Relaxed structures: Ta5WAl2C4

One point defect at a time was put into Ta5WAl2C4: Ta interstitial; B interstitial. The perfect cell has 48 atoms. Its lattice was held, and the atoms relaxed.

A neutral Ta interstitial in Ta5WAl2C4 (P-3m1), 48-atom cell, relaxed in r2SCAN (doubtful: the cells may differ in a second way, such as a distortion that only some of them made, so their differences needn't come from the stated change):
49
Lattice="6.1611 0 0 -3.0806 5.3357 0 0 0 19.1259" pbc="T T T"
W -1.36 2.789 0.078
W 1.522 2.785 0.096
W 0.075 5.283 0.118
Ta 0.066 0.077 0.164
C 1.618 0.975 1.37
C 4.671 0.972 1.365
C 3.142 3.609 1.365
C 0.054 3.628 1.476
Ta 3.142 1.854 2.608
Ta 0.057 1.847 2.652
Ta -1.493 4.527 2.657
Ta 1.6 4.521 2.654
Al 0.06 0.075 4.863
Al 3.146 0.084 4.854
Al -1.485 2.741 4.854
Al 1.616 2.739 4.853
Ta 0.068 1.859 7.065
Ta 3.148 1.857 7.073
Ta -1.474 4.526 7.068
Ta 1.607 4.525 7.068
C 1.61 0.97 8.325
C 4.694 0.966 8.323
C 0.069 3.635 8.327
C 3.149 3.635 8.327
Ta 0.072 0.083 9.617
Ta 3.155 0.074 9.643
Ta -1.459 2.742 9.634
Ta 1.609 2.744 9.63
C 3.135 1.853 10.928
C -1.446 4.521 10.924
C 0.068 1.854 10.953
C 1.607 4.54 10.95
Ta 3.161 3.637 12.135
Ta 1.611 0.949 12.226
Ta 0.09 3.631 12.248
Ta 4.65 0.997 12.265
Al 3.107 0.039 14.455
Al 0.04 1.801 14.453
Ta 2.402 2.386 14.53
Al -1.6 3.558 14.488
Al 2.414 4.855 14.506
Ta 1.588 0.933 16.724
Ta 4.633 1.015 16.653
Ta 0.085 3.64 16.655
W 3.142 3.624 16.852
C 0.055 1.842 17.917
C 1.598 4.553 17.919
C 3.119 1.848 18.029
C -1.449 4.523 17.959

A neutral Ta interstitial in Ta5WAl2C4 (P-3m1), 48-atom cell, relaxed in PBEsol (doubtful: the cells may differ in a second way, such as a distortion that only some of them made, so their differences needn't come from the stated change):
49
Lattice="6.1383 0 0 -3.0691 5.3159 0 0 0 19.0357" pbc="T T T"
W 3.134 0 0.131
Ta 0.066 0.077 0.145
W -1.389 2.761 0.086
W 1.538 2.762 0.101
C 1.608 0.974 1.375
C 4.656 0.97 1.37
C 0.056 3.617 1.434
C 3.129 3.596 1.366
Ta 0.059 1.844 2.627
Ta 3.132 1.847 2.6
Ta -1.483 4.508 2.63
Ta 1.594 4.504 2.628
Al 0.061 0.073 4.838
Al 3.134 0.08 4.832
Al -1.476 2.733 4.833
Al 1.606 2.731 4.832
Ta 3.136 1.849 7.043
Ta 0.067 1.851 7.036
Ta -1.469 4.508 7.039
Ta 1.6 4.507 7.039
C 1.602 0.966 8.282
C 4.676 0.962 8.28
C 0.067 3.62 8.283
C 3.136 3.62 8.284
Ta 0.071 0.081 9.573
Ta 3.141 0.073 9.591
Ta -1.457 2.731 9.588
Ta 1.601 2.733 9.586
C 0.066 1.844 10.905
C 3.122 1.843 10.879
C -1.442 4.504 10.875
C 1.598 4.524 10.899
Ta 3.146 3.621 12.074
Ta 1.605 0.945 12.164
Ta 4.634 0.988 12.191
Ta 0.088 3.617 12.177
Al 3.115 0.036 14.386
Al 0.032 1.81 14.383
Al -1.591 3.567 14.419
Al 2.417 4.843 14.436
Ta 2.398 2.372 14.462
Ta 1.584 0.925 16.644
Ta 4.623 0.997 16.597
Ta 0.083 3.623 16.599
W 3.132 3.604 16.777
C 0.056 1.839 17.838
C 1.586 4.531 17.845
C 3.108 1.834 17.934
C -1.438 4.503 17.882

A neutral B interstitial in Ta5WAl2C4 (P-3m1), 48-atom cell, relaxed in r2SCAN:
{"group": "P3m1", "cell": {"a": 6.161, "c": 19.126}, "sites": [["Al", "1c", "2/3", "1/3", 0.248], ["Al", "1c", "2/3", "1/3", 0.7509], ["Al", "3d", 0.1677, 0.3354, 0.75], ["Al", "3d", 0.1949, 0.3897, 0.2473], ["B", "1a", 0, 0, 0.2408], ["C", "1a", 0, 0, 0.0736], ["C", "1a", 0, 0, 0.4279], ["C", "1b", "1/3", "2/3", 0.5662], ["C", "1b", "1/3", "2/3", 0.9375], ["C", "3d", 0.3325, 0.1663, 0.5663], ["C", "3d", 0.337, 0.1685, 0.9316], ["C", "3d", 0.5027, 0.0054, 0.4285], ["C", "3d", 0.5032, 0.0065, 0.066], ["Ta", "1a", 0, 0, 0.6321], ["Ta", "1a", 0, 0, 0.8667], ["Ta", "1b", "1/3", "2/3", 0.1239], ["Ta", "1b", "1/3", "2/3", 0.3668], ["Ta", "1c", "2/3", "1/3", 0.4979], ["Ta", "3d", 0.0005, 0.5002, 0.8687], ["Ta", "3d", 0.1662, 0.3324, 0.4978], ["Ta", "3d", 0.3287, 0.1644, 0.1379], ["Ta", "3d", 0.33, 0.165, 0.3596], ["Ta", "3d", 0.5001, 0.0002, 0.6321], ["W", "1c", "2/3", "1/3", 0.0041], ["W", "3d", 0.1517, 0.3034, 0.9987]]}

A neutral B interstitial in Ta5WAl2C4 (P-3m1), 48-atom cell, relaxed in PBEsol:
{"group": "P3m1", "cell": {"a": 6.138, "c": 19.036}, "sites": [["Al", "1c", "2/3", "1/3", 0.2481], ["Al", "1c", "2/3", "1/3", 0.751], ["Al", "3d", 0.1676, 0.3351, 0.7502], ["Al", "3d", 0.1935, 0.387, 0.2478], ["B", "1a", 0, 0, 0.2335], ["C", "1a", 0, 0, 0.072], ["C", "1a", 0, 0, 0.4283], ["C", "1b", "1/3", "2/3", 0.5667], ["C", "1b", "1/3", "2/3", 0.9375], ["C", "3d", 0.3324, 0.1662, 0.5668], ["C", "3d", 0.336, 0.168, 0.9318], ["C", "3d", 0.5028, 0.0056, 0.4288], ["C", "3d", 0.503, 0.006, 0.0657], ["Ta", "1a", 0, 0, 0.6323], ["Ta", "1a", 0, 0, 0.8673], ["Ta", "1b", "1/3", "2/3", 0.1241], ["Ta", "1b", "1/3", "2/3", 0.3672], ["Ta", "1c", "2/3", "1/3", 0.4985], ["Ta", "3d", 0.0004, 0.5002, 0.869], ["Ta", "3d", 0.1662, 0.3325, 0.4981], ["Ta", "3d", 0.3286, 0.1643, 0.1366], ["Ta", "3d", 0.3308, 0.1654, 0.3608], ["Ta", "3d", 0.5001, 0.0002, 0.6323], ["W", "1c", "2/3", "1/3", 0.0022], ["W", "3d", 0.1543, 0.3087, 0.9991]]}
